Relaxed structures: BiSbTe3

In BiSbTe3, every Te atom was replaced by S or Se. Each began in the structure of BiSbTe3, and the atoms and the lattice relaxed within its symmetry.

BiSbTe3 (C2), unstable to distortion according to a learned potential, relaxed in PBEsol (GPAW):
{"group": "C2", "cell": {"a": 11.119, "b": 7.897, "c": 7.671, "beta": 107.55}, "sites": [["Bi", "4c", 0.1741, 0.3425, 0.4486], ["Sb", "4c", 0.1719, 0.6409, 0.9437], ["Te", "2a", 0, 0.3858, 0], ["Te", "2b", 0, 0.6154, 0.5], ["Te", "4c", 0.1431, 0.0497, 0.7108], ["Te", "4c", 0.1489, 0.9663, 0.1995]]}

BiSbTe3 (C2), unstable to distortion according to a learned potential, relaxed in WC (SIESTA):
{"group": "C2", "cell": {"a": 11.122, "b": 7.804, "c": 7.763, "beta": 108.34}, "sites": [["Bi", "4c", 0.1721, 0.3406, 0.4422], ["Sb", "4c", 0.1723, 0.6467, 0.9389], ["Te", "2a", 0, 0.3848, 0], ["Te", "2b", 0, 0.6225, 0.5], ["Te", "4c", 0.1401, 0.0482, 0.7098], ["Te", "4c", 0.1439, 0.9609, 0.1998]]}

BiSbS3 (C2), relaxed in PBEsol (GPAW):
{"group": "C2", "cell": {"a": 9.877, "b": 7.455, "c": 6.9, "beta": 106.98}, "sites": [["Bi", "4c", 0.1817, 0.3454, 0.4549], ["S", "2a", 0, 0.4003, 0], ["S", "2b", 0, 0.5944, 0.5], ["S", "4c", 0.1515, 0.0555, 0.7102], ["S", "4c", 0.1554, 0.9663, 0.1973], ["Sb", "4c", 0.1779, 0.6354, 0.9522]]}

BiSbS3 (C2), relaxed in WC (SIESTA):
{"group": "C2", "cell": {"a": 9.876, "b": 7.268, "c": 6.988, "beta": 108.62}, "sites": [["Bi", "4c", 0.1776, 0.3343, 0.4492], ["S", "2a", 0, 0.3966, 0], ["S", "2b", 0, 0.606, 0.5], ["S", "4c", 0.1445, 0.0493, 0.7093], ["S", "4c", 0.1507, 0.968, 0.1971], ["Sb", "4c", 0.1764, 0.647, 0.9483]]}

BiSbSe3 (C2), unstable to distortion according to a learned potential, relaxed in PBEsol (GPAW):
{"group": "C2", "cell": {"a": 10.382, "b": 7.547, "c": 7.202, "beta": 107.35}, "sites": [["Bi", "4c", 0.1768, 0.3438, 0.4531], ["Sb", "4c", 0.1752, 0.6394, 0.9507], ["Se", "2a", 0, 0.3922, 0], ["Se", "2b", 0, 0.6081, 0.5], ["Se", "4c", 0.1469, 0.0484, 0.7101], ["Se", "4c", 0.1518, 0.9683, 0.1986]]}

BiSbSe3 (C2), unstable to distortion according to a learned potential, relaxed in PBEsol+D3(BJ) (VASP):
{"group": "C2", "cell": {"a": 10.078, "b": 7.306, "c": 7.165, "beta": 108.32}, "sites": [["Bi", "4c", 0.1753, 0.3355, 0.4475], ["Sb", "4c", 0.1755, 0.6489, 0.9467], ["Se", "2a", 0, 0.39, 0], ["Se", "2b", 0, 0.6169, 0.5], ["Se", "4c", 0.1396, 0.0483, 0.709], ["Se", "4c", 0.1456, 0.9639, 0.1973]]}

BiSbSe3 (C2), unstable to distortion according to a learned potential, relaxed in WC (SIESTA):
{"group": "C2", "cell": {"a": 10.375, "b": 7.455, "c": 7.278, "beta": 108.27}, "sites": [["Bi", "4c", 0.1745, 0.3385, 0.4487], ["Sb", "4c", 0.1742, 0.6463, 0.9469], ["Se", "2a", 0, 0.3883, 0], ["Se", "2b", 0, 0.6165, 0.5], ["Se", "4c", 0.1425, 0.0453, 0.7095], ["Se", "4c", 0.1474, 0.9676, 0.1984]]}
